Magnetic moments of TlFeSn2O6 (P4mm)

The starting structure is that of NaBiTi2O6 (Cmm2), with Bi replaced by Fe, Ti replaced by Sn, and Na replaced by Tl.

Method
VASP relaxed the atoms and the lattice in PBE+U, with PBE PAW potentials (O, Fe_pv, Sn_d, Tl_d), a 520 eV cutoff, Gaussian smearing of 0.05 eV, U = 5.3 eV on Fe d and 4×4×4 k-points along the computed cell's own vectors. r2SCAN was run once at that geometry, with no U, from the same starting spins. The spins are collinear and spin–orbit coupling is left out, so no moment has an orbital part. An atom's moment is the part within a sphere round it, so the atoms' moments needn't add up to the cell's. In a test, such moments on V to Ni lay typically 0.2 to 0.4 μB from measured ordered moments. In a test, a search of spin orders like the one below ended with antiparallel spins for three in four known antiferromagnets, and with parallel ones for seven in eight ferromagnets.

Computing times, on virtual CPUs of a shared server
Method | k-points | Work | Runs | Total CPU time
PBE+U (VASP) | 4×4×4 | 1 cell of 20 atoms, relaxed | 9 | 6.3 h
r2SCAN (VASP) | 4×4×4 | 1 cell of 20 atoms, fixed geometry | 1 | 56 min
A total includes any relaxation, mostly from another method's geometry, and further runs for band edges, spin states, other properties or references, whose cells and meshes can differ.

A machine-learned potential finds that the relaxed structure, once disturbed, distorts and gains about 123 meV per atom or more. In a metal, r2SCAN tends to overstate moments. The PBE+U formation energy is against the pure elements, each relaxed by the same method but with no U on Fe. It includes the fitted corrections of Wang et al. (2021) that the Materials Project uses: −0.687 eV for each O and −2.256 eV for each Fe. In a test on known compounds, such values lay typically 0.05 eV per atom from measured enthalpies, and over 0.18 in one case of ten. It doesn't show whether the crystal is stable against other compounds.

Structure
The crystal is tetragonal (P4mm). Its 20-atom cell in fractional coordinates:
a, b, c = 7.428, 7.428, 7.428 Å; α, β, γ = 117.88°, 93.72°, 117.88°
O 0.9676 0 0.4676
O 0.9676 0.5 0.9676
O 0.6933 0.7458 0.9475
O 0.2017 0.2542 0.9475
O 0.4475 0.2542 0.7017
O 0.4475 0.7458 0.1933
O 0.4676 0 0.9676
O 0.4676 0.5 0.4676
O 0.1933 0.7458 0.4475
O 0.7017 0.2542 0.4475
O 0.9475 0.2542 0.2017
O 0.9475 0.7458 0.6933
Fe 0.3544 0.5 0.8544
Fe 0.8544 0.5 0.3544
Sn 0.7741 0 0.2741
Sn 0.7741 0.5 0.7741
Sn 0.2741 0 0.7741
Sn 0.2741 0.5 0.2741
Tl 0.7821 0 0.7821
Tl 0.2821 0 0.2821

Spin moments in μB, in the same order of atoms:
PBE+U: 0.00 0.00 0.02 0.02 0.02 0.02 0.00 0.00 −0.02 −0.02 −0.02 −0.02 3.74 −3.74 0.00 0.00 0.00 0.00 0.00 0.00
r2SCAN: 0.00 0.00 0.07 0.07 0.07 0.07 0.00 0.00 −0.07 −0.07 −0.07 −0.07 3.82 −3.82 0.00 0.00 0.00 0.00 0.00 0.00

Results
Property | Method and value
Net spin moment of the 20-atom cell | PBE+U gives 0.00 μB, r2SCAN gives 0.00 μB
Formation energy | PBE+U gives −1.510 eV/atom
Volume | PBE+U gives 14.92 Å³ per atom

In PBE+U the state given has antiparallel spins that cancel, and no gap or one of under 0.1 eV. Its spins started with sizes of 5 μB on Fe. The cell was doubled to hold this order. The crystal was first relaxed from a start with parallel spins, and two other patterns of signs were then tried at that geometry. The lower lay 4 meV per atom of Fe below the first state, so it was relaxed in its turn and is the one given. The first had parallel spins, with a net moment of 8.54 μB for this cell. So small a difference leaves the true order open. The relaxation kept the symmetry of the atoms and their starting spins. Any distortions of under 0.02 Å were then averaged out. The crystal started in the space group Cmm2 and ended in P4mm. That change may belong to this one state at 0 K, and need not be seen in a sample.